Relaxed structures: Co2Ni7

Films of Co2Ni7 with (11-20) faces were cut to different thicknesses. Each has the bulk's composition, and bare surfaces. Indices refer to the conventional cell of the ordered crystal (P-31m). On the cubic axes of the simpler crystal in which Co and Ni aren't told apart, (11-20) is of the type {211}. The in-plane lattice was held at the bulk's, and all atoms relaxed.

The (11-20) surface of Co2Ni7 (P-31m), 4.2 Å film, spin-polarized, relaxed in r2SCAN:
18
Lattice="6.0473 0 0 0 7.374 0 0 0 16.543" pbc="T T F"
Ni 1.967 0 6.645
Ni 1.956 2.459 6.626
Ni 1.956 4.915 6.626
Ni 0.01 3.687 7.176
Co 0.027 1.233 7.281
Co 0.027 6.141 7.281
Ni 4.016 2.45 7.842
Ni 4.016 4.924 7.842
Ni 4.026 0 7.854
Ni 2.031 1.237 8.701
Ni 2.022 3.687 8.689
Ni 2.031 6.137 8.701
Co 6.02 2.454 9.262
Co 6.02 4.92 9.262
Ni 6.037 0 9.367
Ni 4.092 1.228 9.917
Ni 4.081 3.687 9.898
Ni 4.092 6.146 9.917

The (11-20) surface of Co2Ni7 (P-31m), 4.2 Å film, spin-polarized, relaxed in PBEsol:
18
Lattice="6.0006 0 0 0 7.3471 0 0 0 16.543" pbc="T T F"
Ni 1.95 0 6.688
Ni 1.923 2.452 6.662
Ni 1.923 4.895 6.662
Ni 5.966 3.674 7.203
Co 0.018 1.223 7.296
Co 0.018 6.125 7.296
Ni 4.021 0 7.816
Ni 3.984 2.434 7.817
Ni 3.984 4.913 7.817
Ni 2.016 1.239 8.726
Ni 1.98 3.674 8.727
Ni 2.016 6.108 8.726
Co 5.983 2.451 9.247
Co 5.983 4.896 9.247
Ni 0.034 0 9.34
Ni 4.077 1.222 9.881
Ni 4.051 3.674 9.855
Ni 4.077 6.125 9.881

The (11-20) surface of Co2Ni7 (P-31m), 6.4 Å film, spin-polarized, relaxed in r2SCAN:
27
Lattice="6.0473 0 0 0 7.374 0 0 0 18.6639" pbc="T T F"
Ni 1.959 0 6.61
Ni 1.96 2.454 6.603
Ni 1.96 4.92 6.603
Ni 0.007 3.687 7.214
Co 0.01 1.252 7.276
Co 0.01 6.122 7.276
Ni 4.057 0 7.861
Ni 4.043 2.449 7.878
Ni 4.043 4.925 7.878
Ni 2.031 1.235 8.645
Ni 2.031 6.139 8.645
Ni 2.019 3.687 8.671
Ni 0 0 9.332
Co 0 2.46 9.332
Co 0 4.914 9.332
Ni 4.016 1.235 10.019
Ni 4.028 3.687 9.993
Ni 4.016 6.139 10.019
Ni 1.99 0 10.802
Ni 2.004 2.449 10.786
Ni 2.004 4.925 10.786
Co 6.037 1.252 11.388
Co 6.037 6.122 11.388
Ni 6.04 3.687 11.45
Ni 4.088 0 12.054
Ni 4.087 2.454 12.061
Ni 4.087 4.92 12.061

The (11-20) surface of Co2Ni7 (P-31m), 6.4 Å film, spin-polarized, relaxed in PBEsol:
27
Lattice="6.0006 0 0 0 7.3471 0 0 0 18.6639" pbc="T T F"
Ni 1.945 0 6.639
Ni 1.931 2.451 6.627
Ni 1.931 4.896 6.627
Ni 5.982 3.674 7.235
Co 0.007 1.234 7.287
Co 0.007 6.113 7.287
Ni 4.015 0 7.848
Ni 4.003 2.437 7.857
Ni 4.003 4.91 7.857
Ni 2.007 1.232 8.666
Ni 1.996 3.674 8.678
Ni 2.007 6.115 8.666
Ni 0 0 9.332
Co 0 2.452 9.332
Co 0 4.895 9.332
Ni 3.994 1.232 9.998
Ni 4.005 3.674 9.986
Ni 3.994 6.115 9.998
Ni 1.985 0 10.816
Ni 1.998 2.437 10.807
Ni 1.998 4.91 10.807
Co 5.993 1.234 11.377
Ni 0.019 3.674 11.428
Co 5.993 6.113 11.377
Ni 4.055 0 12.025
Ni 4.07 2.451 12.037
Ni 4.07 4.896 12.037

The (11-20) surface of Co2Ni7 (P-31m), 8.5 Å film, spin-polarized, relaxed in r2SCAN:
36
Lattice="6.0473 0 0 0 7.374 0 0 0 20.7848" pbc="T T F"
Ni 1.964 0 6.592
Ni 1.944 2.456 6.59
Ni 1.944 4.918 6.59
Ni 6.046 3.687 7.21
Co 0.01 1.246 7.275
Co 0.01 6.128 7.275
Ni 4.048 0 7.853
Ni 4.03 2.452 7.852
Ni 4.03 4.922 7.852
Ni 2.027 1.234 8.63
Ni 2.027 6.14 8.63
Ni 2.012 3.687 8.651
Ni 6.022 0 9.335
Co 6.018 2.451 9.336
Co 6.018 4.923 9.336
Ni 4.035 1.24 10.028
Ni 4.033 3.687 10.006
Ni 4.035 6.134 10.028
Ni 2.014 0 10.778
Ni 2.012 2.447 10.757
Ni 2.012 4.927 10.757
Co 0.029 1.236 11.449
Co 0.029 6.138 11.449
Ni 0.026 3.687 11.45
Ni 4.035 0 12.134
Ni 4.02 2.453 12.155
Ni 4.02 4.921 12.155
Ni 2.017 1.235 12.933
Ni 2 3.687 12.931
Ni 2.017 6.139 12.933
Co 6.037 2.441 13.509
Co 6.037 4.933 13.509
Ni 0.001 0 13.574
Ni 4.103 1.231 14.195
Ni 4.083 3.687 14.193
Ni 4.103 6.143 14.195

The (11-20) surface of Co2Ni7 (P-31m), 8.5 Å film, spin-polarized, relaxed in PBEsol:
36
Lattice="6.0006 0 0 0 7.3471 0 0 0 20.7848" pbc="T T F"
Ni 1.95 0 6.629
Ni 1.928 2.452 6.619
Ni 1.928 4.895 6.619
Ni 5.979 3.674 7.234
Co 0.012 1.229 7.29
Co 0.012 6.118 7.29
Ni 4.018 0 7.86
Ni 4.002 2.437 7.865
Ni 4.002 4.91 7.865
Ni 2.012 1.23 8.654
Ni 1.994 3.674 8.66
Ni 2.012 6.117 8.654
Ni 5.987 0 9.343
Co 5.985 2.445 9.332
Co 5.985 4.903 9.332
Ni 4.008 1.232 10.021
Ni 4.008 3.674 10.004
Ni 4.008 6.115 10.021
Ni 1.992 0 10.781
Ni 1.993 2.442 10.763
Ni 1.993 4.905 10.763
Ni 0.013 3.674 11.442
Co 0.016 1.229 11.452
Co 0.016 6.118 11.452
Ni 4.006 0 12.125
Ni 3.989 2.444 12.131
Ni 3.989 4.903 12.131
Ni 1.998 1.236 12.92
Ni 1.983 3.674 12.925
Ni 1.998 6.111 12.92
Co 5.988 2.444 13.495
Co 5.988 4.903 13.495
Ni 0.021 0 13.551
Ni 4.073 1.222 14.166
Ni 4.051 3.674 14.156
Ni 4.073 6.125 14.166
